Relaxed structures: TiBr3

The amount of Mn in TiBr3 was varied, by putting it in place of one Ti atom in cells of 32 and 16 atoms. In each cell the atoms and the lattice relaxed.

Mn substituting for Ti in TiBr3 (R-3), 12.5% Mn, spin-polarized, relaxed in rev-vdW-DF2 (VASP):
{"group": "R3", "cell": {"a": 12.716, "c": 18.553}, "sites": [["Br", "9b", 0.002, 0.8356, 0.2467], ["Br", "9b", 0.0029, 0.1659, 0.0846], ["Br", "9b", 0.0055, 0.3369, 0.2505], ["Br", "9b", 0.007, 0.6675, 0.0882], ["Br", "9b", 0.1647, 0.6677, 0.2448], ["Br", "9b", 0.1656, 0.4972, 0.0838], ["Br", "9b", 0.1683, 0.6781, 0.5812], ["Br", "9b", 0.1685, 0.4932, 0.4199], ["Mn", "3a", 0, 0, 0.8383], ["Ti", "3a", 0, 0, 0.1686], ["Ti", "9b", 0.003, 0.4948, 0.8321], ["Ti", "9b", 0.0042, 0.495, 0.1659]]}

Mn substituting for Ti in TiBr3 (R-3), 25% Mn, spin-polarized, relaxed in rev-vdW-DF2 (VASP):
{"group": "R3", "cell": {"a": 6.419, "c": 36.744}, "sites": [["Br", "9b", 0.0003, 0.3457, 0.2906], ["Br", "9b", 0.0116, 0.6779, 0.5429], ["Br", "9b", 0.0165, 0.6707, 0.0429], ["Br", "9b", 0.0169, 0.3445, 0.1236], ["Mn", "3a", 0, 0, 0.083], ["Ti", "3a", 0, 0, 0.4166], ["Ti", "3a", 0, 0, 0.5834], ["Ti", "3a", 0, 0, 0.9168]]}
